Tetragonal CrFe5Al4 from first principles

The starting structure is a calculated one from the Alexandria database (agm006123003).

We optimised the atoms and lattice with plane-wave PBEsol in our DFT code, keeping the symmetry. We then ran AM05 (VASP) on the result. For comparison we relaxed it with the machine-learned potential MACE-MPA-0.

Computing times, on virtual CPUs of a shared AMD EPYC server
Method | k-points | One run
PBEsol (our DFT code) | 12×12×3 | 74 s on 1 CPU
AM05 (VASP) | 12×12×3 | not given
MN15-L (VASP) | 12×12×3 | not given
MACE-MPA-0 | n/a | under 1 s on 1 CPU
PBEsol+DMFT (w2dynamics) | 14×14×4 | not given
One run is the wall time to compute the 10-atom cell from scratch, at fixed geometry with those k-points, plus any analysis of its bands, orbitals and charges, which differs between methods. DMFT's k-points and times are for primitive cells, which can have fewer atoms, and one run covers its bands and all the iterations of its loop.

Bulk CrFe5Al4 was computed with parallel spins. At its relaxed geometry under PBEsol, one antiparallel start ends within 15 meV per magnetic atom, so the true order is left open. The k-mesh alone can make changes of about 3% in the density of states, so its trend here is hardly resolved.

data_CrFe5Al4
_symmetry_space_group_name_H-M 'P4/mmm'
_symmetry_Int_Tables_number 123
_cell_length_a 2.811
_cell_length_b 2.811
_cell_length_c 14.259
_cell_angle_alpha 90
_cell_angle_beta 90
_cell_angle_gamma 90
loop_
_atom_site_label
_atom_site_fract_x
_atom_site_fract_y
_atom_site_fract_z
Al1 0 0 0.1999
Al2 0 0 0.3992
Cr1 0 0 0
Fe1 0.5 0.5 0.5
Fe2 0.5 0.5 0.093
Fe3 0.5 0.5 0.2988

Formation energy (eV/atom): PBEsol gives −0.294, MACE-MPA-0 gives −0.257
Spin moment per atom (μB): PBEsol gives 0.14, AM05 gives 0.01
Volume per atom (Å³): PBEsol gives 11.27, MACE-MPA-0 gives 11.62
Bulk modulus (GPa): MACE-MPA-0 gives 141

It has no band gap in PBEsol, and the states at the Fermi level are mainly Fe d. In VASP, PBEsol converged to another spin state. Local-orbital LDA in the program CP2K has no result, as it failed a test of convergence. r2SCAN in the program GPAW has no result, as it didn't converge within the allowed steps. Dynamical mean-field theory (PBEsol+DMFT in w2dynamics; U = 4.5 eV and J = 0.7 eV on Cr d; U = 6.6 eV and J = 0.82 eV on Fe d) describes the paramagnet at 600 K. Such results depend on U and J. The paramagnet is a Fermi liquid. It has a mass enhancement of 1.6 and no large unscreened d moment.

At 0 K, MACE-MPA-0 finds no imaginary vibration in a supercell of 40 atoms.